Relaxed structures: La2AgBi

One point defect at a time was put into La2AgBi: Ag-on-La antisite; Ag-on-Bi antisite. The perfect cell has 32 atoms. Its lattice was held, and the atoms relaxed.

A neutral Ag-on-La antisite in La2AgBi (P4/mmm), 32-atom cell, relaxed in r2SCAN:
{"group": "Immm", "cell": {"a": 10.754, "b": 10.754, "c": 16.734}, "sites": [["Ag", "2a", 0, 0, 0], ["Ag", "8m", 0.2471, 0, 0.3748], ["Ag", "8m", 0.2487, 0, 0.1238], ["Bi", "8l", 0, 0.2401, 0.3762], ["Bi", "8l", 0, 0.2635, 0.1276], ["La", "2b", 0, 0.5, 0.5], ["La", "2c", 0, 0, 0.5], ["La", "2d", 0, 0.5, 0], ["La", "4i", 0, 0, 0.2306], ["La", "4j", 0, 0.5, 0.2623], ["La", "8k", 0.25, 0.25, 0.25], ["La", "8n", 0.2334, 0.228, 0]]}

A neutral Ag-on-La antisite in La2AgBi (P4/mmm), 32-atom cell, relaxed in PBEsol:
{"group": "Immm", "cell": {"a": 10.565, "b": 10.565, "c": 16.504}, "sites": [["Ag", "2a", 0, 0, 0], ["Ag", "8m", 0.2339, 0, 0.1183], ["Ag", "8m", 0.2487, 0.5, 0.1251], ["Bi", "8l", 0, 0.2431, 0.3765], ["Bi", "8l", 0, 0.2549, 0.1259], ["La", "2b", 0, 0.5, 0.5], ["La", "2c", 0, 0, 0.5], ["La", "2d", 0, 0.5, 0], ["La", "4i", 0, 0, 0.2407], ["La", "4j", 0, 0.5, 0.261], ["La", "8k", 0.25, 0.25, 0.25], ["La", "8n", 0.2388, 0.236, 0]]}

A neutral Ag-on-Bi antisite in La2AgBi (P4/mmm), 32-atom cell, relaxed in r2SCAN:
{"group": "I4/mmm", "cell": {"a": 10.754, "c": 16.734}, "sites": [["Ag", "2a", 0, 0, 0], ["Ag", "8f", 0.25, 0.25, 0.25], ["Ag", "8h", 0.2375, 0.2375, 0], ["Bi", "2b", 0, 0, 0.5], ["Bi", "4c", 0, 0.5, 0], ["Bi", "4d", 0, 0.5, 0.25], ["Bi", "4e", 0, 0, 0.246], ["La", "16n", 0, 0.2479, 0.3757], ["La", "16n", 0, 0.2515, 0.1239]]}

A neutral Ag-on-Bi antisite in La2AgBi (P4/mmm), 32-atom cell, relaxed in PBEsol:
{"group": "I4/mmm", "cell": {"a": 10.565, "c": 16.504}, "sites": [["Ag", "2b", 0, 0, 0.5], ["Ag", "8f", 0.25, 0.25, 0.25], ["Ag", "8h", 0.243, 0.243, 0.5], ["Bi", "2a", 0, 0, 0], ["Bi", "4c", 0, 0.5, 0], ["Bi", "4d", 0, 0.5, 0.25], ["Bi", "4e", 0, 0, 0.2537], ["La", "16n", 0, 0.2485, 0.1249], ["La", "16n", 0, 0.251, 0.3764]]}
